Relaxed structures: Mn3Ga2Al

In Mn3Ga2Al, every Ga atom was replaced by Si, Zn or Sn. Each began in the structure of Mn3Ga2Al, and the atoms and the lattice relaxed within its symmetry.

Mn3Zn2Al (Cmmm), spin-polarized, relaxed in PBEsol (doubtful: two programs disagree under PBEsol):
{"group": "Cmmm", "cell": {"a": 3.793, "b": 11.38, "c": 3.536}, "sites": [["Al", "2c", 0, 0.5, 0.5], ["Mn", "2a", 0, 0, 0], ["Mn", "4i", 0, 0.3334, 0], ["Zn", "4j", 0, 0.1676, 0.5]]}

Mn3Zn2Al (Cmmm), spin-polarized, relaxed in r2SCAN+rVV10:
{"group": "Cmmm", "cell": {"a": 3.856, "b": 11.609, "c": 3.632}, "sites": [["Al", "2c", 0, 0.5, 0.5], ["Mn", "2a", 0, 0, 0], ["Mn", "4i", 0, 0.3332, 0], ["Zn", "4j", 0, 0.1671, 0.5]]}

Mn3Zn2Al (Cmmm), spin-polarized, relaxed in HSE06:
{"group": "Cmmm", "cell": {"a": 4.009, "b": 12.06, "c": 3.851}, "sites": [["Al", "2c", 0, 0.5, 0.5], ["Mn", "2a", 0, 0, 0], ["Mn", "4i", 0, 0.333, 0], ["Zn", "4j", 0, 0.1658, 0.5]]}

Mn3Sn2Al (Cmmm), spin-polarized, not the ground state, relaxed in PBEsol:
{"group": "Cmmm", "cell": {"a": 3.996, "b": 12.095, "c": 3.734}, "sites": [["Al", "2c", 0, 0.5, 0.5], ["Mn", "2a", 0, 0, 0], ["Mn", "4i", 0, 0.3391, 0], ["Sn", "4j", 0, 0.1604, 0.5]]}

Mn3Sn2Al (Cmmm), spin-polarized, not the ground state, relaxed in r2SCAN+rVV10:
{"group": "Cmmm", "cell": {"a": 4.094, "b": 12.381, "c": 4.014}, "sites": [["Al", "2c", 0, 0.5, 0.5], ["Mn", "2a", 0, 0, 0], ["Mn", "4i", 0, 0.3406, 0], ["Sn", "4j", 0, 0.1595, 0.5]]}

Mn3Sn2Al (Cmmm), spin-polarized, not the ground state, relaxed in HSE06:
{"group": "Cmmm", "cell": {"a": 4.274, "b": 13.237, "c": 4.179}, "sites": [["Al", "2c", 0, 0.5, 0.5], ["Mn", "2a", 0, 0, 0], ["Mn", "4i", 0, 0.3411, 0], ["Sn", "4j", 0, 0.1573, 0.5]]}

Mn3Si2Al (Cmmm), held on the lattice of Mn3Ga2Al, spin-polarized, relaxed in r2SCAN:
{"group": "Cmmm", "cell": {"a": 3.797, "b": 11.408, "c": 3.727}, "sites": [["Al", "2c", 0, 0.5, 0.5], ["Mn", "2a", 0, 0, 0], ["Mn", "4i", 0, 0.3295, 0], ["Si", "4j", 0, 0.1667, 0.5]]}

Mn3Si2Al (Cmmm), held on the lattice of Mn3Ga2Al, spin-polarized, relaxed in PBEsol:
{"group": "Cmmm", "cell": {"a": 3.798, "b": 11.401, "c": 3.53}, "sites": [["Al", "2c", 0, 0.5, 0.5], ["Mn", "2a", 0, 0, 0], ["Mn", "4i", 0, 0.3263, 0], ["Si", "4j", 0, 0.1648, 0.5]]}

Mn3Si2Al (Cmmm), held on the lattice of Mn3Ga2Al, spin-polarized, relaxed in r2SCAN+rVV10:
{"group": "Cmmm", "cell": {"a": 3.786, "b": 11.374, "c": 3.707}, "sites": [["Al", "2c", 0, 0.5, 0.5], ["Mn", "2a", 0, 0, 0], ["Mn", "4i", 0, 0.3296, 0], ["Si", "4j", 0, 0.1665, 0.5]]}

Mn3Si2Al (Cmmm), held on the lattice of Mn3Ga2Al, spin-polarized, relaxed in HSE06 (doubtful):
{"group": "Cmmm", "cell": {"a": 4.04, "b": 12.081, "c": 3.958}, "sites": [["Al", "2c", 0, 0.5, 0.5], ["Mn", "2a", 0, 0, 0], ["Mn", "4i", 0, 0.3312, 0], ["Si", "4j", 0, 0.1585, 0.5]]}
